Cr3FeCo4 (Fmm2)

This crystal was derived from CrCo (Pmma) by replacing 25% of the Cr by Fe in an ordered pattern.

How was it computed?
Structure relaxed by PBEsol in the program GPAW. Relaxed separately: the machine-learned potential PET-OMat-S.

Computing times, on virtual CPUs of a shared Intel Xeon server
Method | k-points | One run
PBEsol (GPAW) | 9×9×9 | 2.2 min on 8 CPUs
r2SCAN (VASP) | 9×9×9 | not given
PET-OMat-S | n/a | under 1 s on 1 CPU
One run is the wall time to compute the 8-atom cell from scratch, at fixed geometry with those k-points, plus any analysis of its bands, orbitals and charges, which differs between methods.

The properties listed below are for a state with no moment on Co, Cr or Fe. The density of states is a broadened average over interpolated bands, and can be 20% or more from the value at the Fermi level itself.

Where are the atoms?
Orthorhombic, Fmm2 (No. 42), with a = 4.885 Å, b = 7.883 Å, c = 8.590 Å
Fe 4a (0, 0, 0.540)
Cr 4a (0, 0, 0.040), 8c (0, 0.255, 0.208)
Co 8d (0.248, 0, 0.292), 8b (1/4, 1/4, 0.460)

What does the calculation predict?
Formation energy (eV/atom): PET-OMat-S gives 0.031
Volume per atom (Å³): PBEsol gives 10.34, PET-OMat-S gives 10.65
Bulk modulus (GPa): PET-OMat-S gives 218
Density of states within 0.4 eV of E_F (states/eV per atom): PBEsol gives 1.06

It has no band gap in PBEsol, and the states at the Fermi level are mainly Co d and Cr d.

What is known of its stability?
At 0 K, PET-OMat-S finds no imaginary vibration in a supercell of 64 atoms. Its PBEsol energy of mixing from CrCo and FeCo in the Pmma structure is −41 meV/atom.